Relaxed structures: Ba8RhPt3

One point defect at a time was put into Ba8RhPt3: Ba vacancy (next to 2 Pt and 1 Rh); Ba interstitial; O interstitial. The perfect cell has 24 atoms. Its lattice was held, and the atoms relaxed.

Ba8RhPt3 (R-3m), relaxed in r2SCAN:
{"group": "R-3m", "cell": {"a": 9.16, "c": 22.354}, "sites": [["Ba", "6c", 0, 0, 0.2594], ["Ba", "18h", 0.0067, 0.5034, 0.7405], ["Pt", "9e", 0, 0.5, 0], ["Rh", "3a", 0, 0, 0]]}

Ba8RhPt3 (R-3m), relaxed in PBEsol:
{"group": "R-3m", "cell": {"a": 8.989, "c": 21.549}, "sites": [["Ba", "6c", 0, 0, 0.258], ["Ba", "18h", 0.006, 0.503, 0.7419], ["Pt", "9e", 0, 0.5, 0], ["Rh", "3a", 0, 0, 0]]}

Ba8RhPt3 (R-3m), relaxed in r2SCAN+D3(BJ)-ATM:
{"group": "R-3m", "cell": {"a": 9.117, "c": 21.909}, "sites": [["Ba", "6c", 0, 0, 0.2581], ["Ba", "18h", 0.0065, 0.5033, 0.7418], ["Pt", "9e", 0, 0.5, 0], ["Rh", "3a", 0, 0, 0]]}

A neutral Ba vacancy (next to 2 Pt and 1 Rh) in Ba8RhPt3 (R-3m), 24-atom cell, relaxed in r2SCAN:
23
Lattice="-9.1605 0 0 -4.5802 -7.9332 0 4.5802 -2.6444 14.9025" pbc="T T T"
Pt -6.87 -3.959 0.015
Pt -4.586 -0.004 0.015
Ba -4.577 -5.358 1.635
Ba -2.229 -1.29 1.635
Ba -9.153 -5.293 1.675
Ba -6.907 -1.301 1.68
Ba -2.331 -3.943 5.699
Ba -4.618 -7.912 5.941
Ba -9.103 -7.833 5.905
Ba -6.928 -4.066 5.905
Rh -0.176 -5.187 7.118
Pt -4.524 -5.261 7.466
Pt -2.286 -1.384 7.466
Pt 2.311 -1.334 7.519
Ba -2.205 -6.551 9.06
Ba -4.531 -2.673 9.108
Ba -0.009 -2.748 9.06
Ba -6.898 -9.293 13.241
Ba -4.562 -5.246 13.241
Ba -2.245 -9.281 13.286
Ba 0 -5.289 13.264
Pt -6.857 -6.619 14.891
Rh -4.571 -2.65 14.873

A neutral Ba vacancy (next to 2 Pt and 1 Rh) in Ba8RhPt3 (R-3m), 24-atom cell, relaxed in PBEsol:
23
Lattice="-8.9888 0 0 -4.4944 -7.7845 0 4.4944 -2.5948 14.3657" pbc="T T T"
Ba -4.492 -5.254 1.601
Ba -8.979 -5.196 1.636
Ba -6.773 -1.28 1.632
Ba -2.19 -1.267 1.601
Ba -2.309 -3.857 5.499
Ba -4.523 -7.768 5.696
Ba -8.932 -7.698 5.665
Ba -6.788 -3.985 5.665
Rh -0.174 -5.089 6.913
Pt -4.467 -5.179 7.231
Pt -6.715 -1.313 7.248
Pt -2.243 -1.327 7.231
Ba -2.165 -6.435 8.773
Ba -0.005 -2.692 8.773
Ba -4.446 -2.623 8.824
Ba -6.761 -9.106 12.715
Ba -4.483 -5.161 12.715
Ba 0.012 -5.197 12.74
Ba -2.205 -9.106 12.756
Rh -4.485 -2.6 14.321
Pt -6.727 -6.496 14.358
Pt -2.244 -6.483 14.362
Pt -0.002 -2.6 14.362

A neutral Ba vacancy (next to 2 Pt and 1 Rh) in Ba8RhPt3 (R-3m), 24-atom cell, relaxed in r2SCAN+D3(BJ)-ATM:
23
Lattice="-9.1169 0 0 -4.5584 -7.8954 0 4.5584 -2.6318 14.6061" pbc="T T T"
Pt -6.839 -3.941 0.009
Pt -4.565 -0.002 0.009
Ba -4.554 -5.336 1.619
Ba -2.214 -1.283 1.619
Ba -9.109 -5.268 1.675
Ba -6.877 -1.293 1.663
Ba -2.337 -3.914 5.596
Ba -4.6 -7.872 5.81
Ba -9.056 -7.803 5.76
Ba -6.887 -4.046 5.76
Rh -0.159 -5.172 6.971
Pt -4.531 -5.249 7.365
Pt -6.813 -1.33 7.369
Pt -2.278 -1.347 7.365
Ba -2.186 -6.523 8.909
Ba -0.002 -2.741 8.909
Ba -4.516 -2.657 8.974
Ba -6.858 -9.241 12.926
Ba -4.543 -5.232 12.926
Ba -2.239 -9.235 12.987
Ba 0.007 -5.268 12.963
Rh -4.549 -2.637 14.546
Pt -6.819 -6.59 14.591

A neutral Ba interstitial in Ba8RhPt3 (R-3m), 24-atom cell, relaxed in r2SCAN:
{"group": "R-3m", "cell": {"a": 9.16, "c": 44.707}, "sites": [["Ba", "3a", 0, 0, 0], ["Ba", "6c", 0, 0, 0.1201], ["Ba", "6c", 0, 0, 0.3791], ["Ba", "18h", 0.0058, 0.5029, 0.1234], ["Ba", "18h", 0.0332, 0.5166, 0.3857], ["Pt", "18h", 0.0009, 0.5005, 0.2496], ["Rh", "6c", 0, 0, 0.2416]]}

A neutral Ba interstitial in Ba8RhPt3 (R-3m), 24-atom cell, relaxed in PBEsol:
{"group": "R-3m", "cell": {"a": 8.989, "c": 43.097}, "sites": [["Ba", "3b", 0, 0, 0.5], ["Ba", "6c", 0, 0, 0.1222], ["Ba", "6c", 0, 0, 0.3801], ["Ba", "18h", 0.0083, 0.5041, 0.6234], ["Ba", "18h", 0.0362, 0.5181, 0.884], ["Pt", "18h", 0.0001, 0.5001, 0.2489], ["Rh", "6c", 0, 0, 0.259]]}

A neutral Ba interstitial in Ba8RhPt3 (R-3m), 24-atom cell, relaxed in r2SCAN+D3(BJ)-ATM:
{"group": "R-3m", "cell": {"a": 9.117, "c": 43.818}, "sites": [["Ba", "3b", 0, 0, 0.5], ["Ba", "6c", 0, 0, 0.122], ["Ba", "6c", 0, 0, 0.3798], ["Ba", "18h", 0.0064, 0.5032, 0.6234], ["Ba", "18h", 0.035, 0.5175, 0.8842], ["Pt", "18h", 0.0005, 0.5003, 0.2494], ["Rh", "6c", 0, 0, 0.2587]]}

A neutral O interstitial in Ba8RhPt3 (R-3m), 24-atom cell, relaxed in r2SCAN:
25
Lattice="-9.1605 0 0 -4.5802 -7.9332 0 4.5802 -2.6444 14.9025" pbc="T T T"
Pt -9.164 -7.796 0.257
Pt -6.9 -3.873 0.257
Rh -4.64 -7.793 0.352
Pt -2.359 -3.821 0.536
Ba -6.925 -1.185 1.87
Ba -4.884 -5.368 2.143
Ba -2.282 -0.861 2.143
Ba -8.951 -5.304 2.156
O -7.094 -6.376 3.679
Ba -8.706 -7.712 5.587
Ba -6.743 -4.312 5.587
Ba -4.348 -7.961 5.779
Ba -2.07 -3.988 5.847
Pt -6.588 -1.379 7.281
Pt -6.625 -9.24 7.442
Rh -8.936 -5.313 7.434
Pt -4.379 -5.35 7.442
Ba -1.992 -6.685 9.023
Ba -4.382 -2.653 9.028
Ba 0.305 -2.707 9.023
Ba -6.681 -6.615 9.175
Ba -2.281 -9.155 13.441
Ba 0.051 -5.212 13.63
Ba -6.962 -9.053 13.681
Ba -4.71 -5.152 13.681

A neutral O interstitial in Ba8RhPt3 (R-3m), 24-atom cell, relaxed in PBEsol:
25
Lattice="-8.9888 0 0 -4.4944 -7.7845 0 4.4944 -2.5948 14.3657" pbc="T T T"
Pt -8.9 -7.709 0.26
Rh -4.453 -7.705 0.315
Pt -6.673 -3.852 0.26
Pt -2.189 -3.822 0.541
Ba -6.703 -1.216 1.864
Ba -8.686 -5.261 2.077
Ba -4.668 -5.305 2.078
Ba -2.145 -0.934 2.078
O -6.733 -6.389 3.681
Ba -8.644 -7.557 5.392
Ba -4.552 -7.647 5.436
Ba -6.676 -4.149 5.392
Ba -2.105 -3.871 5.598
Pt -6.619 -1.264 6.942
Pt -6.621 -9.019 7.194
Rh -8.852 -5.165 7.172
Pt -4.399 -5.17 7.194
Ba -2.077 -6.513 8.707
Ba 0.198 -2.574 8.707
Ba -4.452 -2.516 8.711
Ba -6.655 -6.433 8.898
Ba -2.148 -9.036 12.93
Ba -6.729 -8.947 13.143
Ba 0.151 -5.173 13.121
Ba -4.515 -5.113 13.143

A neutral O interstitial in Ba8RhPt3 (R-3m), 24-atom cell, relaxed in r2SCAN+D3(BJ)-ATM:
25
Lattice="-9.1169 0 0 -4.5584 -7.8954 0 4.5584 -2.6318 14.6061" pbc="T T T"
Pt -9.087 -7.782 0.242
Pt -6.83 -3.872 0.242
Rh -4.575 -7.781 0.336
Pt -2.304 -3.828 0.529
Ba -6.854 -1.201 1.862
Ba -4.815 -5.357 2.111
Ba -8.877 -5.297 2.112
Ba -2.236 -0.889 2.111
O -6.986 -6.389 3.648
Ba -8.706 -7.669 5.479
Ba -6.737 -4.259 5.479
Ba -4.418 -7.871 5.614
Ba -2.087 -3.953 5.704
Pt -6.613 -1.34 7.123
Pt -6.636 -9.18 7.305
Rh -8.932 -5.265 7.302
Pt -4.394 -5.296 7.305
Ba -2.029 -6.632 8.883
Ba 0.262 -2.665 8.883
Ba -4.412 -2.611 8.884
Ba -6.687 -6.561 9.039
Ba -2.233 -9.133 13.133
Ba 0.087 -5.209 13.317
Ba -6.892 -9.035 13.361
Ba -4.647 -5.146 13.361
